Relaxed structures: CaGa2As2O7

In CaGa2As2O7, one O atom in 21 (2-fold site) was replaced by N, F or S. All runs used one cell of 36 atoms, in which the atoms and the lattice relaxed.

CaGa2As2O7 (R32), relaxed in r2SCAN+rVV10:
{"group": "R32", "cell": {"a": 5.157, "c": 23.385}, "sites": [["As", "6c", 0, 0, 0.2311], ["Ca", "3a", 0, 0, 0], ["Ga", "6c", 0, 0, 0.4245], ["O", "3b", 0, 0, 0.5], ["O", "18f", 0.0242, 0.3817, 0.9371]]}

CaGa2As2O7 (R32), relaxed in r2SCANh:
{"group": "R32", "cell": {"a": 5.164, "c": 23.531}, "sites": [["As", "6c", 0, 0, 0.2318], ["Ca", "3a", 0, 0, 0], ["Ga", "6c", 0, 0, 0.4251], ["O", "3b", 0, 0, 0.5], ["O", "18f", 0.0232, 0.3838, 0.9369]]}

N substituting for O (2-fold site) in CaGa2As2O7 (R32), 1 in 21, spin-polarized, relaxed in HSE06:
36
Lattice="2.557 1.4763 7.9389 -7.8099 -4.509 0.061 7.7758 -4.45 -0.0305" pbc="T T T"
Ca -0.038 -8.952 0.03
Ca -2.611 -4.496 0.03
Ca 2.575 -4.461 0
O -1.1 -7.321 1.526
O 1.667 -6.178 1.525
O -0.689 -4.365 1.543
O 4.516 -4.358 1.495
O -3.697 -2.847 1.473
O 1.529 -2.838 1.486
O -0.887 -1.708 1.481
O -3.516 -6.204 1.563
O -5.888 -4.386 1.593
Ga -0.039 -5.962 2.233
Ga -2.602 -1.519 2.19
Ga 2.582 -1.482 2.202
As 2.583 -7.429 2.399
As -0.003 -2.958 2.405
As 5.187 -2.962 2.379
O -0.019 -6.033 4
N -2.44 -1.839 4
O 2.59 -1.533 3.969
As 7.699 -4.475 5.54
As -2.69 -4.509 5.595
As 2.528 -4.497 5.56
Ga 2.55 -1.501 5.737
Ga -0.07 -5.98 5.767
Ga -2.637 -1.539 5.81
O 4.073 -4.614 6.444
O 1.878 -3.09 6.437
O 7.074 -3.057 6.414
O 1.49 -0.126 6.407
O 1.638 -5.74 6.474
O -1.128 -4.619 6.457
O -3.33 -3.118 6.519
O -0.939 -1.255 6.527
O 4.25 -1.267 6.453

N substituting for O (2-fold site) in CaGa2As2O7 (R32), 1 in 21, spin-polarized, relaxed in PBEsol:
36
Lattice="2.5449 1.4693 7.8305 -7.8058 -4.5067 0.0742 7.7468 -4.4045 -0.0371" pbc="T T T"
Ca -0.07 -8.893 0.037
Ca -2.626 -4.466 0.037
Ca 2.558 -4.43 0
O -3.728 -2.86 1.438
O 1.479 -2.844 1.441
O -0.919 -1.677 1.443
O -1.151 -7.303 1.481
O -3.558 -6.173 1.498
O 1.616 -6.123 1.458
O -5.969 -4.379 1.627
O -0.797 -4.337 1.605
O 4.411 -4.334 1.552
Ga -0.086 -5.943 2.198
Ga -2.63 -1.542 2.197
Ga 2.541 -1.484 2.151
As 2.525 -7.359 2.396
As -0.044 -2.913 2.424
As 5.142 -2.907 2.376
O 2.668 -1.683 3.915
O 0.074 -6.203 3.952
N -2.318 -2.06 3.952
As 7.656 -4.397 5.434
As -2.716 -4.456 5.481
As 2.491 -4.437 5.454
Ga -0.071 -5.935 5.707
Ga -2.611 -1.531 5.708
Ga 2.56 -1.473 5.679
O -1.107 -4.516 6.299
O 4.093 -4.517 6.279
O 1.516 -0.058 6.278
O 1.639 -5.692 6.424
O 1.864 -3.043 6.407
O 7.04 -2.991 6.372
O 4.268 -1.234 6.389
O -3.349 -3.08 6.462
O -0.92 -1.239 6.467

N substituting for O (2-fold site) in CaGa2As2O7 (R32), 1 in 21, spin-polarized, relaxed in r2SCAN:
36
Lattice="2.5422 1.4677 7.8834 -7.797 -4.5016 0.0745 7.7565 -4.4315 -0.0372" pbc="T T T"
Ca -0.045 -8.926 0.037
Ca -2.609 -4.484 0.037
Ca 2.569 -4.45 0
O -1.105 -7.31 1.514
O 1.661 -6.148 1.512
O -0.709 -4.349 1.54
O 4.488 -4.341 1.486
O -3.693 -2.847 1.461
O 1.524 -2.839 1.466
O -0.882 -1.693 1.475
O -3.51 -6.178 1.556
O -5.895 -4.374 1.591
Ga -0.047 -5.946 2.212
Ga -2.6 -1.518 2.179
Ga 2.572 -1.477 2.173
As 2.571 -7.402 2.4
As -0.002 -2.948 2.411
As 5.174 -2.946 2.375
O 2.585 -1.543 3.942
O -0.014 -6.044 3.979
N -2.422 -1.873 3.979
As -2.701 -4.506 5.547
As 2.506 -4.486 5.508
As 7.667 -4.46 5.483
Ga -0.082 -5.966 5.746
Ga 2.535 -1.498 5.71
Ga -2.641 -1.542 5.779
O 1.628 -5.732 6.444
O -1.134 -4.594 6.418
O 4.058 -4.59 6.398
O 1.85 -3.083 6.402
O 7.036 -3.045 6.372
O 4.239 -1.272 6.417
O 1.481 -0.116 6.366
O -3.348 -3.117 6.483
O -0.942 -1.259 6.497

N substituting for O (2-fold site) in CaGa2As2O7 (R32), 1 in 21, spin-polarized, relaxed in r2SCAN+rVV10:
36
Lattice="2.5271 1.459 7.8044 -7.7808 -4.4922 0.0867 7.7316 -4.4071 -0.0433" pbc="T T T"
Ca -0.054 -8.891 0.043
Ca -2.607 -4.469 0.043
Ca 2.56 -4.434 0
O -3.698 -2.848 1.448
O 1.506 -2.837 1.446
O -1.121 -7.292 1.5
O -3.508 -6.155 1.544
O 1.648 -6.119 1.491
O -0.734 -4.327 1.545
O 4.451 -4.318 1.489
O -0.881 -1.682 1.462
O -5.904 -4.359 1.597
Ga 2.557 -1.473 2.137
Ga -0.061 -5.927 2.184
Ga -2.6 -1.52 2.158
As 2.551 -7.367 2.395
As -0.008 -2.933 2.41
As 5.153 -2.925 2.367
O -0.003 -6.062 3.946
N -2.396 -1.917 3.946
O 2.588 -1.565 3.902
As 2.483 -4.466 5.437
As 7.631 -4.434 5.409
As -2.71 -4.492 5.481
Ga -0.09 -5.944 5.707
Ga -2.637 -1.542 5.733
Ga 2.525 -1.492 5.667
O -1.139 -4.561 6.346
O 4.041 -4.555 6.316
O 1.831 -3.072 6.348
O 7.003 -3.028 6.313
O 1.473 -0.1 6.294
O 1.622 -5.708 6.391
O -3.356 -3.111 6.429
O -0.939 -1.255 6.443
O 4.231 -1.264 6.358

N substituting for O (2-fold site) in CaGa2As2O7 (R32), 1 in 21, spin-polarized, relaxed in r2SCANh:
36
Lattice="2.5408 1.4669 7.8732 -7.7793 -4.4914 0.0687 7.7419 -4.4266 -0.0343" pbc="T T T"
Ca -0.041 -8.911 0.034
Ca -2.601 -4.479 0.034
Ca 2.566 -4.444 0
O -1.098 -7.294 1.514
O 1.664 -6.143 1.516
O -0.694 -4.342 1.532
O 4.492 -4.333 1.475
O -3.683 -2.841 1.461
O 1.523 -2.832 1.47
O -0.877 -1.696 1.472
O -3.498 -6.17 1.556
O -5.873 -4.365 1.585
Ga -0.041 -5.936 2.208
Ga -2.591 -1.513 2.166
Ga 2.571 -1.474 2.173
As 2.571 -7.393 2.395
As 0 -2.945 2.401
As 5.166 -2.946 2.369
O 2.575 -1.526 3.937
O -0.021 -6.013 3.971
N -2.438 -1.826 3.971
As -2.688 -4.498 5.541
As 2.509 -4.48 5.505
As 7.658 -4.457 5.479
Ga -0.078 -5.957 5.734
Ga 2.532 -1.496 5.7
Ga -2.633 -1.537 5.776
O 1.627 -5.72 6.428
O -1.131 -4.595 6.41
O 4.048 -4.59 6.398
O 1.854 -3.08 6.386
O 7.028 -3.046 6.358
O 4.231 -1.268 6.403
O 1.478 -0.121 6.356
O -3.331 -3.113 6.47
O -0.937 -1.256 6.481

F substituting for O (2-fold site) in CaGa2As2O7 (R32), 1 in 21, spin-polarized, relaxed in HSE06:
36
Lattice="2.5873 1.4938 8.0392 -7.7837 -4.4939 0.0096 7.7831 -4.4929 -0.0048" pbc="T T T"
Ca -0.01 -8.97 0.005
Ca -2.56 -4.554 0.005
Ca 2.565 -4.443 0
O 4.529 -4.375 1.411
O -0.879 -1.744 1.405
O -1.058 -7.337 1.522
O -3.49 -6.218 1.539
O -0.638 -4.408 1.516
O -3.672 -2.916 1.459
O 1.541 -2.856 1.527
O 1.715 -6.219 1.559
O -5.888 -4.398 1.596
Ga -2.61 -1.509 2.063
Ga 0.006 -5.993 2.253
Ga 2.589 -1.496 2.251
As -5.174 -2.994 2.435
As -0.021 -2.981 2.382
As 5.181 -3.014 2.386
O -0.02 -5.965 4.024
F 5.169 -5.966 4.02
O 2.63 -1.568 4.02
As -0.016 -0.016 5.614
As -2.605 -4.473 5.667
As 2.607 -4.5 5.653
Ga -0.009 -6.002 5.796
Ga 2.588 -1.497 5.788
Ga -2.585 -1.495 5.986
O 1.686 -5.752 6.526
O -1.06 -4.651 6.533
O 1.933 -3.086 6.51
O 7.115 -3.101 6.48
O 4.291 -1.269 6.512
O 1.556 -0.1 6.452
O 4.112 -4.615 6.628
O -3.246 -3.111 6.644
O -0.835 -1.278 6.59

F substituting for O (2-fold site) in CaGa2As2O7 (R32), 1 in 21, spin-polarized, relaxed in PBEsol:
36
Lattice="2.5794 1.4892 7.9728 -7.7657 -4.4835 0.0121 7.7608 -4.475 -0.0061" pbc="T T T"
Ca -0.015 -8.941 0.006
Ca -2.553 -4.544 0.006
Ca 2.553 -4.422 0
O 4.475 -4.356 1.405
O -3.656 -2.941 1.443
O -0.875 -1.714 1.383
O -1.048 -7.34 1.496
O -3.473 -6.177 1.512
O 1.721 -6.173 1.531
O -0.669 -4.394 1.49
O 1.537 -2.86 1.493
O -5.916 -4.385 1.599
Ga 5.148 -5.983 2.025
Ga 0 -5.976 2.216
Ga 2.58 -1.492 2.219
As 2.594 -7.454 2.44
As -0.026 -2.971 2.382
As 5.166 -2.995 2.394
F 5.16 -5.959 3.986
O -0.029 -5.939 3.992
O 2.679 -1.662 3.986
As 7.738 -4.485 5.533
As -2.601 -4.457 5.603
As 2.59 -4.482 5.579
Ga -0.011 -5.982 5.769
Ga 2.581 -1.492 5.754
Ga 5.187 -5.96 5.948
O 7.065 -3.087 6.442
O 1.569 -0.064 6.386
O 1.694 -5.756 6.489
O -1.047 -4.612 6.495
O 1.899 -3.075 6.473
O -0.811 -1.299 6.542
O 4.288 -1.272 6.48
O 4.114 -4.564 6.568
O -3.264 -3.093 6.602

F substituting for O (2-fold site) in CaGa2As2O7 (R32), 1 in 21, spin-polarized, relaxed in r2SCAN:
36
Lattice="2.5855 1.4928 7.9673 -7.7672 -4.4844 0.0048 7.7658 -4.482 -0.0024" pbc="T T T"
Ca -0.011 -8.95 0.002
Ca -2.552 -4.548 0.002
Ca 2.558 -4.43 0
O 4.5 -4.364 1.416
O -3.658 -2.928 1.449
O -0.871 -1.727 1.409
O -1.054 -7.332 1.5
O -3.478 -6.2 1.515
O 1.72 -6.193 1.53
O -0.651 -4.395 1.5
O 1.534 -2.857 1.509
O -5.888 -4.383 1.568
Ga -2.608 -1.51 2.038
Ga 0.006 -5.981 2.216
Ga 2.581 -1.49 2.216
As -5.169 -2.985 2.431
As -0.021 -2.979 2.391
As 5.172 -3.003 2.394
O -0.011 -5.965 3.986
F 5.165 -5.96 3.984
O 2.626 -1.563 3.984
As -0.012 -0.007 5.541
As -2.591 -4.463 5.581
As 2.6 -4.488 5.573
Ga -0.005 -5.987 5.756
Ga 2.585 -1.487 5.751
Ga -2.57 -1.487 5.934
O 7.089 -3.093 6.437
O 1.558 -0.084 6.404
O 1.695 -5.745 6.472
O -1.05 -4.625 6.472
O 1.927 -3.08 6.457
O -0.817 -1.288 6.523
O 4.292 -1.265 6.458
O 4.115 -4.587 6.551
O -3.251 -3.1 6.563

F substituting for O (2-fold site) in CaGa2As2O7 (R32), 1 in 21, spin-polarized, relaxed in r2SCAN+rVV10:
36
Lattice="2.578 1.4884 7.8793 -7.7443 -4.4711 0.0045 7.7418 -4.4669 -0.0023" pbc="T T T"
Ca -0.01 -8.925 0.002
Ca -2.545 -4.534 0.002
Ca 2.549 -4.415 0
O 4.472 -4.347 1.419
O -3.644 -2.929 1.443
O -0.862 -1.713 1.411
O -1.053 -7.321 1.48
O -3.461 -6.18 1.494
O 1.723 -6.168 1.506
O -5.876 -4.362 1.545
O -0.661 -4.375 1.486
O 1.523 -2.854 1.49
Ga -2.602 -1.505 2.008
Ga 0.006 -5.964 2.174
Ga 2.572 -1.483 2.175
As 2.583 -7.44 2.422
As -0.021 -2.973 2.392
As 5.159 -2.988 2.393
O -0.004 -5.958 3.942
F 5.152 -5.946 3.94
O 2.62 -1.561 3.94
As -2.581 -4.452 5.492
As 2.586 -4.473 5.486
As 7.729 -4.469 5.457
Ga -0.004 -5.969 5.709
Ga 2.577 -1.481 5.704
Ga -2.562 -1.482 5.875
O 1.549 -0.075 6.339
O 1.701 -5.731 6.404
O -1.047 -4.598 6.398
O 1.916 -3.076 6.39
O 7.058 -3.088 6.374
O -0.808 -1.292 6.441
O 4.288 -1.258 6.389
O 4.106 -4.558 6.46
O -3.252 -3.093 6.473

F substituting for O (2-fold site) in CaGa2As2O7 (R32), 1 in 21, spin-polarized, relaxed in r2SCANh:
36
Lattice="2.5778 1.4883 7.9528 -7.7504 -4.4747 0.0074 7.7492 -4.4727 -0.0037" pbc="T T T"
Ca -0.011 -8.931 0.004
Ca -2.548 -4.537 0.004
Ca 2.554 -4.423 0
O 4.499 -4.355 1.411
O -3.653 -2.914 1.449
O -0.871 -1.73 1.406
O -1.054 -7.312 1.501
O -3.472 -6.19 1.517
O 1.715 -6.184 1.533
O -0.645 -4.385 1.502
O 1.53 -2.849 1.51
O -5.87 -4.372 1.569
Ga -2.6 -1.505 2.038
Ga 0.006 -5.968 2.215
Ga 2.576 -1.486 2.213
As -5.157 -2.979 2.425
As -0.02 -2.971 2.383
As 5.16 -2.998 2.384
O -0.008 -5.959 3.98
F 5.153 -5.949 3.976
O 2.612 -1.548 3.976
As -0.014 -0.01 5.535
As -2.589 -4.455 5.578
As 2.594 -4.48 5.569
Ga -0.007 -5.976 5.745
Ga 2.577 -1.485 5.74
Ga -2.569 -1.487 5.922
O 1.924 -3.074 6.443
O 7.076 -3.089 6.419
O 4.28 -1.261 6.443
O 1.549 -0.089 6.392
O 1.687 -5.729 6.459
O -1.052 -4.62 6.458
O 4.1 -4.585 6.542
O -0.823 -1.28 6.511
O -3.239 -3.097 6.554

S substituting for O (2-fold site) in CaGa2As2O7 (R32), 1 in 21, relaxed in HSE06:
36
Lattice="2.5349 1.4635 8.1286 -7.7783 -4.4908 0.0768 7.7844 -4.5013 -0.0384" pbc="T T T"
Ca -0.005 -8.972 0.038
Ca -2.542 -4.579 0.038
Ca 2.567 -4.445 0
O 4.622 -4.377 1.258
O -0.874 -1.791 1.387
O -1.023 -7.314 1.532
O -3.519 -6.211 1.537
O -3.665 -2.928 1.478
O -0.623 -4.432 1.595
O 1.555 -2.877 1.561
O 1.764 -6.215 1.665
O -5.892 -4.408 1.69
Ga -2.594 -1.515 1.984
Ga 0.042 -6.012 2.332
As 5.189 -3.007 2.294
Ga 2.596 -1.503 2.289
As -0.003 -2.984 2.408
As -5.132 -3.017 2.521
O -0.016 -6.027 4.103
S 4.878 -5.522 4.064
O 2.615 -1.602 4.064
As -0.064 -0.091 5.685
As -2.658 -4.516 5.798
As 2.545 -4.534 5.835
Ga 2.538 -1.536 5.84
Ga -0.058 -6.069 5.873
Ga -2.635 -1.538 6.222
O 7.035 -3.171 6.464
O 1.52 -0.128 6.515
O -1.094 -4.704 6.611
O 4.249 -1.322 6.567
O 1.602 -5.798 6.673
O 1.895 -3.085 6.668
O -0.876 -1.317 6.727
O -3.255 -3.166 6.818
O 4.014 -4.728 6.871

S substituting for O (2-fold site) in CaGa2As2O7 (R32), 1 in 21, relaxed in PBEsol:
36
Lattice="2.5083 1.4481 8.0616 -7.7565 -4.4782 0.1012 7.76 -4.4843 -0.0506" pbc="T T T"
Ca 2.563 -4.439 0
Ca -0.007 -8.945 0.051
Ca -2.537 -4.563 0.051
O 4.598 -4.357 1.218
O -0.857 -1.763 1.37
O -0.998 -7.313 1.516
O -3.495 -6.162 1.532
O -3.635 -2.944 1.476
O 1.567 -2.885 1.528
O -0.642 -4.418 1.571
O 1.789 -6.155 1.662
O -5.906 -4.386 1.704
Ga -2.582 -1.507 1.974
Ga 0.05 -5.991 2.307
As 5.184 -2.992 2.285
Ga 2.592 -1.493 2.254
As 0.006 -2.974 2.407
As -5.105 -3.001 2.55
S 4.816 -5.446 4.031
O 2.63 -1.658 4.031
O -0.037 -5.996 4.081
As -0.097 -0.11 5.613
As -2.676 -4.523 5.756
As 2.507 -4.537 5.776
Ga 2.506 -1.543 5.807
Ga -0.085 -6.069 5.856
Ga -2.652 -1.547 6.189
O 6.944 -3.179 6.4
O 4.223 -1.351 6.534
O 1.504 -0.108 6.459
O 1.583 -5.823 6.647
O -1.101 -4.684 6.592
O 1.835 -3.084 6.631
O -0.881 -1.354 6.686
O 3.983 -4.713 6.843
O -3.293 -3.17 6.793

S substituting for O (2-fold site) in CaGa2As2O7 (R32), 1 in 21, relaxed in r2SCAN:
36
Lattice="2.5321 1.4619 8.0843 -7.7616 -4.4811 0.073 7.7663 -4.4893 -0.0365" pbc="T T T"
Ca -0.008 -8.948 0.036
Ca -2.536 -4.569 0.036
Ca 2.562 -4.438 0
O 4.612 -4.363 1.239
O -0.868 -1.784 1.365
O -1.016 -7.298 1.512
O -3.514 -6.187 1.513
O -3.658 -2.934 1.462
O 1.556 -2.881 1.547
O -0.636 -4.421 1.583
O 1.773 -6.182 1.654
O -5.903 -4.395 1.677
Ga -2.59 -1.514 1.957
Ga 0.045 -5.995 2.31
As 5.178 -2.993 2.291
Ga 2.586 -1.497 2.267
As -0.005 -2.976 2.406
As -5.125 -3.012 2.521
S 4.879 -5.527 4.042
O 2.617 -1.609 4.042
O -0.011 -6.019 4.079
As -0.059 -0.087 5.637
Ga -0.06 -6.056 5.848
As -2.65 -4.503 5.751
As 2.535 -4.519 5.794
Ga 2.536 -1.526 5.817
Ga -2.623 -1.533 6.2
O 6.999 -3.164 6.431
O 4.249 -1.326 6.537
O 1.528 -0.105 6.48
O 1.599 -5.789 6.645
O -1.083 -4.679 6.574
O 1.885 -3.07 6.644
O -0.859 -1.318 6.696
O 4.005 -4.714 6.846
O -3.25 -3.16 6.792

S substituting for O (2-fold site) in CaGa2As2O7 (R32), 1 in 21, relaxed in r2SCAN+rVV10:
36
Lattice="2.5177 1.4536 8.0144 -7.7381 -4.4676 0.0809 7.7406 -4.4718 -0.0405" pbc="T T T"
Ca -0.011 -8.916 0.04
Ca -2.528 -4.557 0.04
Ca 2.552 -4.421 0
O 4.595 -4.341 1.217
O -0.862 -1.777 1.352
O -1.015 -7.275 1.493
O -3.505 -6.164 1.497
O -3.65 -2.94 1.455
O 1.544 -2.878 1.533
O 1.782 -6.147 1.646
O -0.65 -4.402 1.583
O -5.902 -4.373 1.678
Ga -2.587 -1.512 1.929
Ga 2.573 -1.489 2.236
Ga 0.048 -5.975 2.282
As 5.162 -2.977 2.276
As -0.008 -2.962 2.404
As -5.109 -3 2.526
O 0.006 -6.038 4.048
S 4.857 -5.505 4.007
O 2.614 -1.621 4.007
As -0.068 -0.09 5.57
As -2.651 -4.488 5.691
As 2.515 -4.506 5.739
Ga -0.07 -6.043 5.814
Ga 2.521 -1.519 5.778
Ga -2.618 -1.53 6.167
O 6.95 -3.163 6.368
O 1.518 -0.089 6.417
O -1.083 -4.653 6.512
O 4.238 -1.323 6.482
O 1.588 -5.772 6.602
O 1.871 -3.061 6.599
O -0.85 -1.323 6.64
O -3.251 -3.156 6.743
O 3.98 -4.696 6.797

S substituting for O (2-fold site) in CaGa2As2O7 (R32), 1 in 21, relaxed in r2SCANh:
36
Lattice="2.5296 1.4604 8.0702 -7.7454 -4.4718 0.0693 7.7513 -4.4821 -0.0347" pbc="T T T"
Ca -0.007 -8.931 0.035
Ca -2.53 -4.561 0.035
Ca 2.556 -4.427 0
O 4.603 -4.355 1.244
O -0.869 -1.787 1.363
O -1.02 -7.282 1.512
O -3.508 -6.182 1.512
O -3.657 -2.925 1.458
O 1.548 -2.872 1.549
O 1.764 -6.179 1.649
O -0.631 -4.412 1.583
O -5.886 -4.387 1.672
Ga -2.587 -1.513 1.949
Ga 0.043 -5.984 2.305
As 5.165 -2.99 2.287
Ga 2.579 -1.495 2.265
As -0.008 -2.97 2.399
As -5.118 -3.007 2.51
S 4.882 -5.535 4.035
O 2.608 -1.596 4.035
O -0.006 -6.012 4.07
As -0.053 -0.083 5.63
As -2.64 -4.489 5.74
Ga -0.055 -6.041 5.835
As 2.537 -4.507 5.783
Ga 2.535 -1.521 5.805
Ga -2.612 -1.527 6.191
O 6.998 -3.156 6.421
O 4.243 -1.316 6.521
O 1.526 -0.107 6.467
O 1.6 -5.769 6.627
O -1.079 -4.671 6.557
O 1.892 -3.064 6.628
O -0.854 -1.307 6.681
O 4 -4.704 6.827
O -3.234 -3.152 6.777
